Relaxed structures: Li3VO4

In Li3VO4, every V atom was replaced by P, As, Nb or Ta. Each began in the structure of Li3VO4, and the atoms and the lattice relaxed within its symmetry.

Li3VO4 (I-42m), relaxed in GAM (VASP):
{"group": "I-42m", "cell": {"a": 4.507, "c": 8.759}, "sites": [["Li", "2a", 0, 0, 0], ["Li", "4d", 0, 0.5, 0.25], ["O", "8i", 0.2214, 0.2214, 0.6139], ["V", "2b", 0, 0, 0.5]]}

Li3VO4 (I-42m), relaxed in optB86b-vdW (VASP):
{"group": "I-42m", "cell": {"a": 4.438, "c": 8.651}, "sites": [["Li", "2a", 0, 0, 0], ["Li", "4d", 0, 0.5, 0.25], ["O", "8i", 0.2248, 0.2248, 0.6151], ["V", "2b", 0, 0, 0.5]]}

Li3VO4 (I-42m), relaxed in AM05 (SIESTA):
{"group": "I-42m", "cell": {"a": 4.457, "c": 8.693}, "sites": [["Li", "2a", 0, 0, 0], ["Li", "4d", 0, 0.5, 0.25], ["O", "8i", 0.2228, 0.2228, 0.6143], ["V", "2b", 0, 0, 0.5]]}

Li3PO4 (I-42m), relaxed in GAM (VASP):
{"group": "I-42m", "cell": {"a": 4.397, "c": 8.3}, "sites": [["Li", "2a", 0, 0, 0], ["Li", "4d", 0, 0.5, 0.25], ["O", "8i", 0.2035, 0.2035, 0.6082], ["P", "2b", 0, 0, 0.5]]}

Li3PO4 (I-42m), relaxed in optB86b-vdW (VASP):
{"group": "I-42m", "cell": {"a": 4.339, "c": 8.233}, "sites": [["Li", "2a", 0, 0, 0], ["Li", "4d", 0, 0.5, 0.25], ["O", "8i", 0.2072, 0.2072, 0.6095], ["P", "2b", 0, 0, 0.5]]}

Li3PO4 (I-42m), relaxed in AM05 (SIESTA):
{"group": "I-42m", "cell": {"a": 4.381, "c": 8.225}, "sites": [["Li", "2a", 0, 0, 0], ["Li", "4d", 0, 0.5, 0.25], ["O", "8i", 0.2062, 0.2062, 0.6099], ["P", "2b", 0, 0, 0.5]]}

Li3AsO4 (I-42m), relaxed in PBEsol (our DFT code):
{"group": "I-42m", "cell": {"a": 4.418, "c": 8.547}, "sites": [["As", "2b", 0, 0, 0.5], ["Li", "2a", 0, 0, 0], ["Li", "4d", 0, 0.5, 0.25], ["O", "8i", 0.2222, 0.2222, 0.6159]]}

Li3AsO4 (I-42m), relaxed in GAM (VASP):
{"group": "I-42m", "cell": {"a": 4.502, "c": 8.669}, "sites": [["As", "2b", 0, 0, 0.5], ["Li", "2a", 0, 0, 0], ["Li", "4d", 0, 0.5, 0.25], ["O", "8i", 0.2191, 0.2191, 0.6148]]}

Li3AsO4 (I-42m), relaxed in optB86b-vdW (VASP):
{"group": "I-42m", "cell": {"a": 4.439, "c": 8.601}, "sites": [["As", "2b", 0, 0, 0.5], ["Li", "2a", 0, 0, 0], ["Li", "4d", 0, 0.5, 0.25], ["O", "8i", 0.2239, 0.2239, 0.6165]]}

Li3AsO4 (I-42m), relaxed in HSE06 (our DFT code):
{"group": "I-42m", "cell": {"a": 4.414, "c": 8.547}, "sites": [["As", "2b", 0, 0, 0.5], ["Li", "2a", 0, 0, 0], ["Li", "4d", 0, 0.5, 0.25], ["O", "8i", 0.2204, 0.2204, 0.6148]]}

Li3AsO4 (I-42m), relaxed in AM05 (SIESTA):
{"group": "I-42m", "cell": {"a": 4.473, "c": 8.638}, "sites": [["As", "2b", 0, 0, 0.5], ["Li", "2a", 0, 0, 0], ["Li", "4d", 0, 0.5, 0.25], ["O", "8i", 0.2225, 0.2225, 0.6165]]}

Li3NbO4 (I-42m), relaxed in GAM (VASP):
{"group": "I-42m", "cell": {"a": 4.593, "c": 9.044}, "sites": [["Li", "2a", 0, 0, 0], ["Li", "4d", 0, 0.5, 0.25], ["Nb", "2b", 0, 0, 0.5], ["O", "8i", 0.2327, 0.2327, 0.6181]]}

Li3NbO4 (I-42m), relaxed in optB86b-vdW (VASP):
{"group": "I-42m", "cell": {"a": 4.525, "c": 8.94}, "sites": [["Li", "2a", 0, 0, 0], ["Li", "4d", 0, 0.5, 0.25], ["Nb", "2b", 0, 0, 0.5], ["O", "8i", 0.2378, 0.2378, 0.62]]}

Li3NbO4 (I-42m), relaxed in AM05 (SIESTA):
{"group": "I-42m", "cell": {"a": 4.55, "c": 8.991}, "sites": [["Li", "2a", 0, 0, 0], ["Li", "4d", 0, 0.5, 0.25], ["Nb", "2b", 0, 0, 0.5], ["O", "8i", 0.2359, 0.2359, 0.6193]]}

Li3TaO4 (I-42m), relaxed in r2SCAN (our DFT code):
{"group": "I-42m", "cell": {"a": 4.51, "c": 8.914}, "sites": [["Li", "2a", 0, 0, 0], ["Li", "4d", 0, 0.5, 0.25], ["O", "8i", 0.2377, 0.2377, 0.62], ["Ta", "2b", 0, 0, 0.5]]}

Li3TaO4 (I-42m), relaxed in PBEsol (our DFT code):
{"group": "I-42m", "cell": {"a": 4.509, "c": 8.922}, "sites": [["Li", "2a", 0, 0, 0], ["Li", "4d", 0, 0.5, 0.25], ["O", "8i", 0.2379, 0.2379, 0.62], ["Ta", "2b", 0, 0, 0.5]]}

Li3TaO4 (I-42m), relaxed in GAM (VASP):
{"group": "I-42m", "cell": {"a": 4.599, "c": 9.058}, "sites": [["Li", "2a", 0, 0, 0], ["Li", "4d", 0, 0.5, 0.25], ["O", "8i", 0.233, 0.233, 0.6182], ["Ta", "2b", 0, 0, 0.5]]}

Li3TaO4 (I-42m), relaxed in optB86b-vdW (VASP):
{"group": "I-42m", "cell": {"a": 4.53, "c": 8.959}, "sites": [["Li", "2a", 0, 0, 0], ["Li", "4d", 0, 0.5, 0.25], ["O", "8i", 0.2386, 0.2386, 0.6203], ["Ta", "2b", 0, 0, 0.5]]}

Li3TaO4 (I-42m), relaxed in HSE06 (our DFT code):
{"group": "I-42m", "cell": {"a": 4.522, "c": 8.939}, "sites": [["Li", "2a", 0, 0, 0], ["Li", "4d", 0, 0.5, 0.25], ["O", "8i", 0.2365, 0.2365, 0.6194], ["Ta", "2b", 0, 0, 0.5]]}

Li3TaO4 (I-42m), relaxed in AM05 (SIESTA):
{"group": "I-42m", "cell": {"a": 4.541, "c": 8.994}, "sites": [["Li", "2a", 0, 0, 0], ["Li", "4d", 0, 0.5, 0.25], ["O", "8i", 0.236, 0.236, 0.6192], ["Ta", "2b", 0, 0, 0.5]]}

Li3TaO4 (I-42m), held on the lattice of Li3VO4, relaxed in r2SCAN (our DFT code):
{"group": "I-42m", "cell": {"a": 4.416, "c": 8.606}, "sites": [["Li", "2a", 0, 0, 0], ["Li", "4d", 0, 0.5, 0.25], ["O", "8i", 0.2428, 0.2428, 0.6226], ["Ta", "2b", 0, 0, 0.5]]}

Li3TaO4 (I-42m), held on the lattice of Li3VO4, relaxed in PBEsol (our DFT code):
{"group": "I-42m", "cell": {"a": 4.416, "c": 8.61}, "sites": [["Li", "2a", 0, 0, 0], ["Li", "4d", 0, 0.5, 0.25], ["O", "8i", 0.2429, 0.2429, 0.6227], ["Ta", "2b", 0, 0, 0.5]]}

Li3TaO4 (I-42m), held on the lattice of Li3VO4, relaxed in GAM (VASP):
{"group": "I-42m", "cell": {"a": 4.507, "c": 8.759}, "sites": [["Li", "2a", 0, 0, 0], ["Li", "4d", 0, 0.5, 0.25], ["O", "8i", 0.2377, 0.2377, 0.6207], ["Ta", "2b", 0, 0, 0.5]]}

Li3TaO4 (I-42m), held on the lattice of Li3VO4, relaxed in optB86b-vdW (VASP):
{"group": "I-42m", "cell": {"a": 4.438, "c": 8.651}, "sites": [["Li", "2a", 0, 0, 0], ["Li", "4d", 0, 0.5, 0.25], ["O", "8i", 0.2435, 0.2435, 0.6229], ["Ta", "2b", 0, 0, 0.5]]}

Li3TaO4 (I-42m), held on the lattice of Li3VO4, relaxed in HSE06 (our DFT code):
{"group": "I-42m", "cell": {"a": 4.422, "c": 8.613}, "sites": [["Li", "2a", 0, 0, 0], ["Li", "4d", 0, 0.5, 0.25], ["O", "8i", 0.2418, 0.2418, 0.6222], ["Ta", "2b", 0, 0, 0.5]]}

Li3TaO4 (I-42m), held on the lattice of Li3VO4, relaxed in AM05 (SIESTA):
{"group": "I-42m", "cell": {"a": 4.457, "c": 8.692}, "sites": [["Li", "2a", 0, 0, 0], ["Li", "4d", 0, 0.5, 0.25], ["O", "8i", 0.2406, 0.2406, 0.6217], ["Ta", "2b", 0, 0, 0.5]]}
